Relaxed structures from a DFT study of Cr on Ge's site in Ge (Fd-3m)

They can include metastable forms and reference structures, such as a clean host or a free molecule. Learned potentials proposed many of the starting structures, and made any amorphous part.

A periodic cell (CrGe53, charge +2, net moment 4 μB), relaxed in r2SCAN with forces of up to 0.15 eV/Å left:
54
Lattice="8.5147 -8.5147 0 8.5147 0 8.5147 0 -8.5147 8.5147" pbc="T T T"
Ge 2.233 -0.808 2.138
Ge 4.955 -3.536 2.181
Ge 7.585 -6.167 2.28
Ge 9.239 -10.669 3.526
Ge 6.341 -7.841 3.551
Ge 3.529 -4.981 3.554
Ge 7.83 -9.228 4.943
Ge 10.657 -6.412 4.942
Ge 4.934 -6.384 5.008
Ge 2.127 -3.569 5.002
Ge 7.798 -3.523 5
Ge 4.993 -0.707 5.003
Ge 6.395 -10.643 6.335
Ge 9.229 -13.517 6.397
Ge 12.068 -10.645 6.38
Ge 3.513 -7.824 6.403
Ge 9.227 -7.803 6.361
Ge 6.389 -4.971 6.382
Ge 7.824 -12.043 7.772
Ge 4.99 -9.231 7.779
Ge 10.646 -9.222 7.79
Ge 7.815 -6.393 7.796
Ge 13.465 -6.398 7.774
Ge 4.972 -3.553 7.803
Ge 10.653 -3.572 7.777
Ge 2.045 -6.483 7.871
Ge 7.893 -0.635 7.857
Ge 6.337 -13.425 9.146
Ge 12.048 -13.51 9.159
Ge 3.587 -10.682 9.162
Ge 9.224 -10.634 9.201
Ge 14.929 -10.629 9.165
Ge 6.389 -7.807 9.199
Ge 12.057 -7.798 9.205
Ge 9.228 -4.966 9.201
Cr 9.155 -16.261 9.529
Ge 10.67 -12.058 10.599
Ge 7.812 -9.218 10.636
Ge 13.481 -9.243 10.602
Ge 4.966 -6.384 10.62
Ge 10.638 -6.391 10.638
Ge 7.806 -3.545 10.622
Ge 12.097 -16.335 12.041
Ge 14.909 -13.487 12.02
Ge 12.065 -10.641 12.027
Ge 9.274 -13.442 12.057
Ge 6.402 -10.622 12.065
Ge 9.222 -7.803 12.053
Ge 13.49 -12.067 13.449
Ge 10.652 -9.23 13.468
Ge 7.803 -6.379 13.478
Ge 12.067 -13.485 14.85
Ge 14.936 -16.315 14.91
Ge 9.248 -10.615 14.909

A periodic cell (CrGe53, charge +2, net moment 2 μB), relaxed in r2SCAN:
54
Lattice="8.5147 -8.5147 0 8.5147 0 8.5147 0 -8.5147 8.5147" pbc="T T T"
Ge 7.756 -6.316 2.166
Ge 4.967 -3.546 2.153
Ge 2.19 -0.763 2.162
Ge 9.222 -10.658 3.547
Ge 6.372 -7.801 3.546
Ge 3.541 -4.972 3.547
Ge 7.807 -9.218 4.969
Ge 4.951 -6.388 4.997
Ge 10.649 -6.387 4.972
Ge 2.126 -3.562 4.999
Ge 7.807 -3.535 4.993
Ge 4.982 -0.708 4.993
Ge 9.215 -13.499 6.38
Ge 6.385 -10.642 6.352
Ge 12.062 -10.64 6.372
Ge 3.53 -7.81 6.381
Ge 9.226 -7.803 6.368
Ge 6.387 -4.968 6.373
Ge 7.797 -12.055 7.794
Ge 4.97 -9.23 7.794
Ge 10.643 -9.22 7.817
Ge 2.067 -6.444 7.832
Ge 7.808 -6.387 7.816
Ge 13.483 -6.378 7.795
Ge 4.961 -3.551 7.81
Ge 10.653 -3.552 7.795
Ge 7.853 -0.668 7.81
Ge 6.367 -13.457 9.201
Ge 12.042 -13.499 9.167
Ge 3.57 -10.663 9.2
Ge 9.218 -10.646 9.198
Ge 14.915 -10.631 9.165
Ge 6.381 -7.811 9.199
Ge 12.071 -7.795 9.199
Ge 9.233 -4.96 9.199
Cr 9.205 -16.333 9.371
Ge 10.649 -12.066 10.634
Ge 13.497 -9.222 10.634
Ge 4.956 -6.383 10.634
Ge 7.804 -3.537 10.635
Ge 7.804 -9.224 10.652
Ge 10.645 -6.384 10.653
Ge 14.9 -13.478 12.02
Ge 12.07 -10.64 12.02
Ge 9.225 -7.804 12.043
Ge 12.082 -16.315 12.064
Ge 9.239 -13.46 12.067
Ge 6.394 -10.635 12.062
Ge 13.483 -12.061 13.464
Ge 10.655 -9.231 13.47
Ge 7.796 -6.377 13.47
Ge 14.917 -16.311 14.893
Ge 12.07 -13.477 14.874
Ge 9.238 -10.63 14.891

A periodic cell (CrGe53, net moment 2 μB), relaxed in r2SCAN:
54
Lattice="8.5147 -8.5147 0 8.5147 0 8.5147 0 -8.5147 8.5147" pbc="T T T"
Ge 7.767 -6.336 2.149
Ge 4.967 -3.548 2.148
Ge 2.176 -0.749 2.147
Ge 9.224 -10.658 3.553
Ge 6.371 -7.802 3.554
Ge 3.539 -4.975 3.551
Ge 7.811 -9.217 4.956
Ge 4.948 -6.387 4.979
Ge 10.643 -6.388 4.958
Ge 2.128 -3.567 4.981
Ge 7.804 -3.531 4.98
Ge 4.984 -0.711 4.979
Ge 9.211 -13.491 6.392
Ge 6.387 -10.638 6.368
Ge 12.059 -10.639 6.383
Ge 3.535 -7.811 6.391
Ge 9.226 -7.802 6.386
Ge 6.388 -4.97 6.383
Ge 7.803 -12.051 7.791
Ge 4.973 -9.224 7.791
Ge 10.642 -9.221 7.797
Ge 2.06 -6.451 7.828
Ge 7.807 -6.386 7.797
Ge 13.477 -6.383 7.793
Ge 10.648 -3.556 7.794
Ge 4.965 -3.549 7.786
Ge 7.865 -0.653 7.812
Ge 6.37 -13.461 9.205
Ge 12.047 -13.495 9.184
Ge 3.568 -10.66 9.205
Ge 9.224 -10.641 9.223
Ge 14.914 -10.631 9.181
Ge 6.387 -7.805 9.223
Ge 12.065 -7.802 9.222
Ge 9.227 -4.967 9.223
Cr 9.211 -16.33 9.361
Ge 10.649 -12.066 10.62
Ge 7.809 -9.219 10.634
Ge 13.492 -9.225 10.619
Ge 4.961 -6.381 10.619
Ge 10.64 -6.391 10.633
Ge 7.803 -3.54 10.619
Ge 14.898 -13.474 12.04
Ge 12.071 -10.644 12.04
Ge 12.082 -16.316 12.069
Ge 9.233 -13.462 12.07
Ge 6.396 -10.634 12.065
Ge 9.225 -7.804 12.064
Ge 13.484 -12.06 13.459
Ge 10.654 -9.23 13.461
Ge 7.798 -6.377 13.462
Ge 14.911 -16.308 14.901
Ge 12.067 -13.479 14.884
Ge 9.242 -10.636 14.901

A periodic cell (CrGe53, charge -2, net moment 4 μB), relaxed in r2SCAN:
54
Lattice="8.5147 -8.5147 0 8.5147 0 8.5147 0 -8.5147 8.5147" pbc="T T T"
Ge 4.966 -3.55 2.108
Ge 7.851 -6.423 2.162
Ge 2.102 -0.654 2.163
Ge 9.257 -10.636 3.558
Ge 6.386 -7.774 3.561
Ge 3.549 -4.964 3.556
Ge 7.805 -9.225 4.95
Ge 4.951 -6.397 4.971
Ge 10.653 -6.376 4.959
Ge 2.115 -3.563 4.971
Ge 7.811 -3.54 4.967
Ge 4.976 -0.705 4.967
Ge 9.26 -13.497 6.393
Ge 12.073 -10.658 6.387
Ge 6.389 -10.642 6.386
Ge 3.537 -7.771 6.389
Ge 9.228 -7.801 6.384
Ge 6.37 -4.957 6.387
Ge 7.807 -12.084 7.79
Ge 4.948 -9.223 7.789
Ge 10.649 -9.228 7.797
Ge 2.066 -6.457 7.827
Ge 7.801 -6.381 7.797
Ge 13.504 -6.387 7.789
Ge 4.962 -3.551 7.83
Ge 10.641 -3.522 7.793
Ge 7.851 -0.654 7.792
Ge 14.929 -10.611 9.15
Ge 12.032 -13.513 9.157
Ge 9.225 -10.656 9.224
Ge 6.373 -7.805 9.224
Ge 12.077 -7.803 9.223
Ge 9.224 -4.951 9.223
Cr 9.203 -16.342 9.275
Ge 6.417 -13.513 9.252
Ge 3.52 -10.61 9.252
Ge 10.648 -12.094 10.626
Ge 7.806 -9.224 10.633
Ge 13.521 -9.222 10.623
Ge 4.938 -6.38 10.626
Ge 10.644 -6.384 10.632
Ge 7.807 -3.503 10.621
Ge 14.907 -13.473 12.03
Ge 12.068 -10.639 12.032
Ge 12.072 -16.337 12.083
Ge 9.205 -13.479 12.078
Ge 6.384 -10.648 12.066
Ge 9.225 -7.803 12.069
Ge 13.486 -12.058 13.457
Ge 10.655 -9.232 13.477
Ge 7.797 -6.373 13.476
Ge 14.903 -16.35 14.889
Ge 12.07 -13.471 14.905
Ge 9.192 -10.638 14.893

A periodic cell (CrGe53, charge +1, net moment 5 μB), relaxed in r2SCAN with forces of up to 0.13 eV/Å left:
54
Lattice="8.5147 -8.5147 0 8.5147 0 8.5147 0 -8.5147 8.5147" pbc="T T T"
Ge 2.127 -0.711 2.065
Ge 4.944 -3.524 2.152
Ge 7.559 -6.23 2.338
Ge 9.256 -10.646 3.503
Ge 3.538 -4.971 3.542
Ge 6.311 -7.866 3.589
Ge 7.832 -9.245 4.944
Ge 10.662 -6.415 4.939
Ge 4.928 -6.384 5.001
Ge 2.127 -3.558 4.972
Ge 7.803 -3.521 4.997
Ge 4.983 -0.711 4.977
Ge 9.263 -13.501 6.394
Ge 6.406 -10.655 6.353
Ge 12.071 -10.651 6.367
Ge 3.533 -7.799 6.401
Ge 9.228 -7.808 6.358
Ge 6.394 -4.977 6.372
Ge 7.837 -12.059 7.79
Ge 4.991 -9.233 7.779
Ge 10.651 -9.227 7.786
Ge 7.818 -6.399 7.794
Ge 13.469 -6.407 7.785
Ge 4.985 -3.553 7.793
Ge 10.659 -3.574 7.784
Ge 2.118 -6.442 7.863
Ge 7.86 -0.663 7.897
Ge 6.353 -13.451 9.17
Ge 12.082 -13.49 9.155
Ge 14.914 -10.65 9.167
Ge 3.557 -10.647 9.176
Ge 9.233 -10.635 9.211
Ge 6.392 -7.812 9.205
Ge 12.056 -7.806 9.213
Ge 9.23 -4.971 9.205
Cr 9.108 -16.149 9.409
Ge 10.673 -12.067 10.602
Ge 13.474 -9.256 10.608
Ge 7.819 -9.22 10.641
Ge 4.977 -6.382 10.627
Ge 10.641 -6.394 10.642
Ge 7.808 -3.55 10.63
Ge 12.078 -16.345 12.018
Ge 9.267 -13.463 12.05
Ge 14.918 -13.492 12.039
Ge 12.063 -10.654 12.049
Ge 6.401 -10.633 12.053
Ge 9.229 -7.806 12.064
Ge 13.497 -12.074 13.463
Ge 10.658 -9.227 13.485
Ge 7.816 -6.383 13.497
Ge 14.928 -16.335 14.912
Ge 12.071 -13.496 14.859
Ge 9.242 -10.615 14.927

A periodic cell (CrGe53, charge +1, net moment 3 μB), relaxed in r2SCAN:
54
Lattice="8.5147 -8.5147 0 8.5147 0 8.5147 0 -8.5147 8.5147" pbc="T T T"
Ge 7.734 -6.302 2.156
Ge 4.967 -3.548 2.159
Ge 2.211 -0.782 2.155
Ge 9.228 -10.66 3.543
Ge 6.367 -7.796 3.544
Ge 3.536 -4.977 3.544
Ge 7.811 -9.216 4.953
Ge 4.943 -6.385 4.995
Ge 10.643 -6.389 4.956
Ge 2.13 -3.57 4.996
Ge 7.802 -3.527 4.993
Ge 4.988 -0.712 4.994
Ge 9.213 -13.5 6.39
Ge 6.388 -10.638 6.352
Ge 12.06 -10.64 6.379
Ge 3.527 -7.813 6.392
Ge 9.226 -7.803 6.37
Ge 6.387 -4.969 6.378
Ge 7.803 -12.047 7.787
Ge 4.979 -9.226 7.789
Ge 10.641 -9.218 7.803
Ge 2.058 -6.454 7.849
Ge 7.81 -6.389 7.802
Ge 13.475 -6.381 7.792
Ge 4.962 -3.552 7.801
Ge 10.651 -3.56 7.79
Ge 7.867 -0.652 7.834
Ge 12.045 -13.497 9.183
Ge 6.359 -13.446 9.185
Ge 3.582 -10.673 9.185
Ge 9.222 -10.64 9.209
Ge 14.914 -10.631 9.178
Ge 6.386 -7.806 9.211
Ge 12.066 -7.8 9.211
Ge 9.229 -4.965 9.209
Cr 9.212 -16.33 9.408
Ge 10.648 -12.06 10.625
Ge 7.81 -9.219 10.636
Ge 13.488 -9.224 10.625
Ge 4.966 -6.382 10.626
Ge 10.639 -6.389 10.636
Ge 7.805 -3.544 10.624
Ge 14.899 -13.474 12.034
Ge 12.069 -10.642 12.035
Ge 12.085 -16.32 12.06
Ge 9.229 -13.458 12.06
Ge 6.397 -10.631 12.059
Ge 9.224 -7.803 12.054
Ge 13.483 -12.06 13.46
Ge 10.65 -9.229 13.466
Ge 7.798 -6.379 13.466
Ge 14.919 -16.31 14.903
Ge 12.067 -13.482 14.87
Ge 9.239 -10.629 14.902

A periodic cell (CrGe53, charge -2, net moment 4 μB), relaxed in r2SCAN with forces of up to 0.17 eV/Å left:
54
Lattice="8.5147 -8.5147 0 8.5147 0 8.5147 0 -8.5147 8.5147" pbc="T T T"
Ge 7.84 -6.413 2.146
Ge 4.95 -3.555 2.09
Ge 2.106 -0.646 2.152
Ge 9.254 -10.631 3.547
Ge 3.535 -4.962 3.547
Ge 6.375 -7.766 3.551
Ge 7.797 -9.217 4.935
Ge 10.648 -6.371 4.945
Ge 7.793 -3.551 4.941
Ge 4.956 -0.711 4.944
Ge 4.926 -6.402 4.966
Ge 2.097 -3.572 4.967
Ge 9.238 -13.51 6.389
Ge 12.06 -10.661 6.373
Ge 6.381 -10.636 6.366
Ge 3.507 -7.777 6.385
Ge 9.219 -7.795 6.371
Ge 6.353 -4.958 6.372
Ge 7.824 -0.659 7.712
Ge 7.794 -12.079 7.774
Ge 4.937 -9.222 7.772
Ge 10.639 -9.226 7.781
Ge 2.01 -6.498 7.846
Ge 7.79 -6.374 7.783
Ge 13.495 -6.38 7.759
Ge 4.943 -3.559 7.82
Ge 10.631 -3.511 7.766
Ge 12.005 -13.529 9.138
Ge 14.924 -10.598 9.118
Ge 6.404 -13.511 9.23
Ge 9.213 -10.653 9.208
Ge 3.509 -10.609 9.235
Ge 6.365 -7.804 9.207
Ge 12.069 -7.792 9.196
Ge 9.221 -4.941 9.2
Cr 9.129 -16.409 9.279
Ge 10.639 -12.091 10.606
Ge 7.793 -9.225 10.619
Ge 13.522 -9.204 10.592
Ge 4.932 -6.374 10.607
Ge 10.637 -6.376 10.611
Ge 7.81 -3.482 10.591
Ge 14.904 -13.451 11.995
Ge 6.368 -10.651 12.045
Ge 12.069 -10.627 11.994
Ge 9.216 -7.798 12.043
Ge 12.068 -16.328 12.066
Ge 9.201 -13.478 12.059
Ge 13.481 -12.044 13.427
Ge 10.649 -9.231 13.443
Ge 7.784 -6.361 13.439
Ge 14.883 -16.338 14.838
Ge 9.183 -10.643 14.846
Ge 12.066 -13.456 14.881

A periodic cell (CrGe127, charge -2, net moment 4 μB), relaxed in r2SCAN:
128
Lattice="11.353 -11.353 0 11.353 0 11.353 0 -11.353 11.353" pbc="T T T"
Ge 7.819 -6.401 2.115
Ge 4.953 -3.533 2.115
Ge 10.704 -9.286 2.157
Ge 2.08 -0.637 2.156
Ge 3.546 -4.962 3.549
Ge 12.093 -13.473 3.556
Ge 9.224 -10.616 3.562
Ge 6.391 -7.806 3.551
Ge 10.64 -12.066 4.955
Ge 7.794 -9.235 4.974
Ge 13.488 -9.218 4.959
Ge 4.966 -6.387 4.959
Ge 10.653 -6.376 4.972
Ge 2.118 -3.557 4.971
Ge 7.804 -3.551 4.959
Ge 4.98 -0.701 4.974
Ge 12.07 -16.318 6.388
Ge 9.228 -13.479 6.388
Ge 14.904 -13.487 6.383
Ge 6.388 -10.637 6.389
Ge 12.063 -10.643 6.377
Ge 3.549 -7.804 6.385
Ge 9.219 -7.802 6.383
Ge 6.383 -4.969 6.392
Ge 10.64 -14.909 7.802
Ge 7.799 -12.066 7.801
Ge 13.482 -12.061 7.797
Ge 4.97 -9.234 7.791
Ge 10.645 -9.224 7.797
Ge 16.329 -9.219 7.801
Ge 2.119 -6.386 7.793
Ge 7.804 -6.392 7.811
Ge 13.488 -6.377 7.802
Ge 10.65 -3.554 7.79
Ge 4.962 -3.548 7.811
Ge 7.797 -0.704 7.787
Ge 12.105 -19.164 9.221
Ge 9.231 -16.333 9.233
Ge 14.902 -16.333 9.225
Ge 6.377 -13.478 9.232
Ge 12.064 -13.486 9.222
Ge 17.748 -13.487 9.223
Ge 3.55 -10.606 9.215
Ge 9.221 -10.642 9.222
Ge 14.906 -10.644 9.222
Ge 6.372 -7.805 9.226
Ge 12.062 -7.8 9.221
Ge 9.218 -4.958 9.223
Ge 10.652 -17.77 10.637
Ge 7.802 -14.906 10.638
Ge 13.48 -14.909 10.64
Ge 4.942 -12.056 10.635
Ge 10.643 -12.063 10.637
Ge 16.329 -12.06 10.639
Ge 2.115 -9.252 10.644
Ge 7.797 -9.226 10.641
Ge 13.485 -9.221 10.637
Ge 19.186 -9.231 10.635
Ge 10.645 -6.377 10.639
Ge 16.325 -6.379 10.637
Ge 13.473 -3.517 10.637
Ge 10.649 -0.692 10.624
Ge 4.968 -6.385 10.658
Ge 7.799 -3.554 10.657
Cr 12.051 -22.007 12.033
Ge 14.89 -19.172 12.013
Ge 17.738 -16.322 12.045
Ge 20.587 -13.469 12.007
Ge 9.269 -19.206 12.094
Ge 6.386 -16.32 12.072
Ge 12.064 -16.339 12.062
Ge 9.222 -13.485 12.064
Ge 14.905 -13.486 12.059
Ge 3.504 -13.435 12.094
Ge 6.368 -10.642 12.062
Ge 12.064 -10.642 12.063
Ge 17.758 -10.645 12.062
Ge 9.221 -7.801 12.059
Ge 14.905 -7.8 12.063
Ge 12.06 -4.948 12.061
Ge 13.483 -17.772 13.471
Ge 10.646 -14.909 13.472
Ge 16.328 -14.906 13.476
Ge 7.798 -12.06 13.472
Ge 13.484 -12.065 13.478
Ge 19.193 -12.06 13.469
Ge 4.938 -9.223 13.473
Ge 10.642 -9.221 13.478
Ge 16.328 -9.226 13.472
Ge 7.802 -6.377 13.477
Ge 13.479 -6.377 13.471
Ge 10.646 -3.508 13.468
Ge 14.907 -22.019 14.919
Ge 12.039 -19.16 14.914
Ge 17.731 -19.165 14.886
Ge 9.225 -16.326 14.902
Ge 14.894 -16.33 14.885
Ge 20.59 -16.304 14.884
Ge 6.382 -13.482 14.903
Ge 12.06 -13.487 14.901
Ge 17.752 -13.471 14.884
Ge 9.22 -10.646 14.9
Ge 14.905 -10.64 14.9
Ge 12.066 -7.8 14.9
Ge 16.32 -17.74 16.309
Ge 13.483 -14.91 16.314
Ge 19.163 -14.896 16.309
Ge 10.647 -12.059 16.319
Ge 16.329 -12.062 16.314
Ge 7.798 -9.223 16.315
Ge 13.477 -9.229 16.32
Ge 10.644 -6.376 16.313
Ge 17.736 -22.003 17.74
Ge 14.901 -19.158 17.741
Ge 20.584 -19.163 17.734
Ge 12.057 -16.323 17.741
Ge 17.741 -16.318 17.731
Ge 9.221 -13.486 17.736
Ge 14.896 -13.476 17.733
Ge 12.062 -10.644 17.755
Ge 19.161 -17.74 19.149
Ge 16.32 -14.898 19.149
Ge 13.485 -12.066 19.172
Ge 10.641 -9.221 19.172
Ge 20.568 -22.035 20.56
Ge 17.751 -19.161 20.585
Ge 14.896 -16.305 20.586
Ge 12.021 -13.483 20.566

A periodic cell (CrGe127, charge -1, net moment 3 μB), relaxed in r2SCAN:
128
Lattice="11.353 -11.353 0 11.353 0 11.353 0 -11.353 11.353" pbc="T T T"
Ge 10.668 -9.268 2.091
Ge 7.809 -6.386 2.124
Ge 4.968 -3.543 2.124
Ge 2.088 -0.676 2.083
Ge 12.08 -13.472 3.531
Ge 9.228 -10.625 3.536
Ge 6.388 -7.806 3.547
Ge 3.547 -4.964 3.546
Ge 10.643 -12.062 4.946
Ge 13.482 -9.226 4.947
Ge 7.803 -9.231 4.963
Ge 4.966 -6.386 4.961
Ge 10.652 -6.386 4.96
Ge 2.122 -3.547 4.96
Ge 7.811 -3.545 4.964
Ge 4.968 -0.701 4.959
Ge 12.07 -16.315 6.387
Ge 9.229 -13.478 6.378
Ge 14.9 -13.48 6.378
Ge 6.391 -10.635 6.387
Ge 12.062 -10.644 6.374
Ge 3.55 -7.803 6.39
Ge 9.226 -7.807 6.378
Ge 6.387 -4.966 6.383
Ge 10.643 -14.901 7.797
Ge 7.806 -12.064 7.796
Ge 13.48 -12.06 7.795
Ge 4.975 -9.225 7.799
Ge 10.646 -9.226 7.795
Ge 16.32 -9.222 7.796
Ge 2.128 -6.381 7.802
Ge 7.809 -6.389 7.798
Ge 13.485 -6.386 7.797
Ge 4.965 -3.544 7.798
Ge 10.649 -3.544 7.808
Ge 7.807 -0.704 7.806
Ge 12.106 -19.159 9.244
Ge 9.23 -16.32 9.227
Ge 14.905 -16.318 9.226
Ge 6.388 -13.476 9.226
Ge 12.064 -13.482 9.22
Ge 17.739 -13.484 9.223
Ge 3.555 -10.601 9.239
Ge 9.225 -10.642 9.22
Ge 14.902 -10.645 9.22
Ge 6.389 -7.801 9.225
Ge 12.061 -7.804 9.22
Ge 9.222 -4.967 9.224
Ge 10.65 -17.749 10.637
Ge 7.808 -14.899 10.641
Ge 13.479 -14.901 10.641
Ge 4.962 -12.056 10.636
Ge 10.647 -12.06 10.637
Ge 16.323 -12.06 10.641
Ge 7.806 -9.226 10.641
Ge 13.481 -9.225 10.636
Ge 19.164 -9.227 10.639
Ge 4.998 -6.356 10.643
Ge 10.646 -6.383 10.64
Ge 16.319 -6.386 10.64
Ge 7.777 -3.575 10.641
Ge 13.48 -3.54 10.639
Ge 2.195 -9.17 10.693
Ge 10.591 -0.756 10.723
Cr 12.069 -21.981 11.962
Ge 14.958 -19.104 12.046
Ge 9.236 -19.17 12.068
Ge 6.386 -16.319 12.06
Ge 12.064 -16.327 12.064
Ge 17.742 -16.318 12.063
Ge 3.538 -13.468 12.067
Ge 9.229 -13.479 12.064
Ge 14.904 -13.484 12.062
Ge 20.521 -13.536 12.053
Ge 6.382 -10.642 12.066
Ge 12.064 -10.643 12.066
Ge 17.745 -10.645 12.067
Ge 9.223 -7.802 12.062
Ge 14.898 -7.806 12.065
Ge 12.06 -4.96 12.065
Ge 13.488 -17.746 13.477
Ge 10.651 -14.899 13.476
Ge 16.322 -14.904 13.483
Ge 7.81 -12.057 13.477
Ge 13.486 -12.063 13.481
Ge 19.161 -12.07 13.482
Ge 4.963 -9.217 13.479
Ge 10.643 -9.221 13.481
Ge 16.32 -9.226 13.477
Ge 7.804 -6.384 13.483
Ge 13.477 -6.385 13.477
Ge 10.636 -3.543 13.481
Ge 14.888 -22.014 14.88
Ge 12.047 -19.174 14.88
Ge 17.742 -19.164 14.904
Ge 9.229 -16.319 14.899
Ge 14.894 -16.319 14.904
Ge 20.583 -16.324 14.905
Ge 6.39 -13.478 14.901
Ge 12.063 -13.479 14.907
Ge 17.734 -13.477 14.905
Ge 9.227 -10.643 14.908
Ge 14.902 -10.642 14.908
Ge 12.063 -7.804 14.908
Ge 16.321 -17.738 16.315
Ge 13.483 -14.895 16.327
Ge 19.158 -14.901 16.315
Ge 10.65 -12.056 16.327
Ge 16.318 -12.061 16.33
Ge 7.811 -9.224 16.328
Ge 13.478 -9.228 16.325
Ge 10.645 -6.389 16.33
Ge 17.738 -22.001 17.741
Ge 14.897 -19.163 17.73
Ge 12.06 -16.32 17.741
Ge 17.739 -16.32 17.741
Ge 9.227 -13.48 17.745
Ge 20.588 -19.169 17.76
Ge 14.892 -13.471 17.76
Ge 12.064 -10.642 17.762
Ge 19.16 -17.739 19.158
Ge 16.321 -14.898 19.158
Ge 13.479 -12.052 19.196
Ge 10.653 -9.229 19.196
Ge 20.585 -22.029 20.606
Ge 17.739 -19.162 20.578
Ge 14.897 -16.319 20.578
Ge 12.031 -13.47 20.609

A periodic cell (CrGe127, net moment 2 μB), relaxed in r2SCAN:
128
Lattice="11.353 -11.353 0 11.353 0 11.353 0 -11.353 11.353" pbc="T T T"
Ge 10.64 -9.219 2.133
Ge 7.798 -6.379 2.134
Ge 4.975 -3.555 2.133
Ge 2.134 -0.713 2.128
Ge 6.383 -7.806 3.549
Ge 3.547 -4.97 3.548
Ge 12.072 -13.486 3.551
Ge 9.219 -10.634 3.552
Ge 10.646 -12.059 4.959
Ge 7.797 -9.222 4.977
Ge 13.479 -9.226 4.959
Ge 4.966 -6.388 4.971
Ge 10.642 -6.377 4.977
Ge 2.132 -3.558 4.976
Ge 7.809 -3.548 4.971
Ge 4.977 -0.713 4.976
Ge 12.055 -16.325 6.388
Ge 9.226 -13.48 6.377
Ge 14.903 -13.484 6.388
Ge 6.38 -10.649 6.388
Ge 12.063 -10.642 6.381
Ge 3.543 -7.811 6.383
Ge 9.223 -7.803 6.388
Ge 6.386 -4.967 6.387
Ge 10.641 -14.899 7.802
Ge 7.807 -12.065 7.802
Ge 13.483 -12.061 7.802
Ge 4.966 -9.224 7.804
Ge 10.647 -9.224 7.803
Ge 16.321 -9.221 7.802
Ge 2.13 -6.389 7.803
Ge 7.804 -6.385 7.81
Ge 13.486 -6.385 7.801
Ge 4.969 -3.552 7.809
Ge 10.643 -3.547 7.804
Ge 7.807 -0.711 7.804
Ge 12.065 -19.159 9.226
Ge 9.224 -16.321 9.219
Ge 14.895 -16.321 9.226
Ge 6.385 -13.482 9.219
Ge 12.063 -13.48 9.22
Ge 17.741 -13.48 9.225
Ge 3.547 -10.642 9.225
Ge 9.225 -10.643 9.22
Ge 14.903 -10.643 9.22
Ge 6.385 -7.809 9.226
Ge 12.067 -7.804 9.219
Ge 9.228 -4.966 9.226
Ge 10.639 -17.743 10.643
Ge 7.807 -14.9 10.638
Ge 13.476 -14.902 10.645
Ge 4.965 -12.068 10.643
Ge 10.646 -12.061 10.64
Ge 16.324 -12.058 10.644
Ge 7.804 -9.232 10.644
Ge 13.485 -9.225 10.64
Ge 19.164 -9.222 10.642
Ge 4.969 -6.385 10.641
Ge 10.651 -6.386 10.643
Ge 16.325 -6.385 10.638
Ge 7.802 -3.553 10.642
Ge 13.486 -3.546 10.642
Ge 10.65 -0.708 10.649
Ge 2.123 -9.233 10.651
Cr 12.059 -21.997 12.078
Ge 9.219 -19.154 12.071
Ge 14.901 -19.157 12.06
Ge 6.388 -16.317 12.057
Ge 12.057 -16.323 12.062
Ge 17.738 -16.321 12.065
Ge 3.553 -13.487 12.069
Ge 9.227 -13.482 12.057
Ge 14.899 -13.48 12.055
Ge 20.576 -13.484 12.06
Ge 6.382 -10.649 12.063
Ge 12.065 -10.642 12.059
Ge 17.745 -10.639 12.061
Ge 9.226 -7.806 12.055
Ge 14.905 -7.804 12.055
Ge 12.068 -4.965 12.062
Ge 13.479 -17.742 13.48
Ge 10.645 -14.898 13.481
Ge 16.318 -14.898 13.476
Ge 7.809 -12.065 13.479
Ge 13.484 -12.062 13.478
Ge 19.163 -12.06 13.481
Ge 4.964 -9.229 13.48
Ge 10.644 -9.224 13.478
Ge 16.321 -9.224 13.478
Ge 7.809 -6.389 13.477
Ge 13.485 -6.389 13.478
Ge 10.649 -3.545 13.481
Ge 14.906 -22.005 14.905
Ge 12.054 -19.15 14.905
Ge 17.737 -19.158 14.893
Ge 9.227 -16.317 14.901
Ge 14.9 -16.32 14.892
Ge 20.578 -16.318 14.893
Ge 6.391 -13.481 14.901
Ge 12.065 -13.478 14.898
Ge 17.741 -13.481 14.892
Ge 9.227 -10.644 14.896
Ge 14.901 -10.641 14.897
Ge 12.064 -7.806 14.897
Ge 16.319 -17.74 16.313
Ge 13.485 -14.901 16.314
Ge 19.16 -14.9 16.313
Ge 10.649 -12.059 16.318
Ge 16.32 -12.065 16.314
Ge 7.807 -9.223 16.312
Ge 13.477 -9.231 16.318
Ge 10.642 -6.387 16.314
Ge 17.745 -21.989 17.74
Ge 14.9 -19.159 17.73
Ge 20.577 -19.158 17.734
Ge 12.069 -16.313 17.74
Ge 17.739 -16.319 17.73
Ge 9.23 -13.477 17.738
Ge 14.901 -13.481 17.734
Ge 12.062 -10.644 17.745
Ge 19.159 -17.738 19.151
Ge 16.322 -14.901 19.152
Ge 13.485 -12.066 19.161
Ge 10.641 -9.221 19.16
Ge 20.58 -22.001 20.577
Ge 17.744 -19.157 20.571
Ge 14.904 -16.318 20.573
Ge 12.061 -13.482 20.578
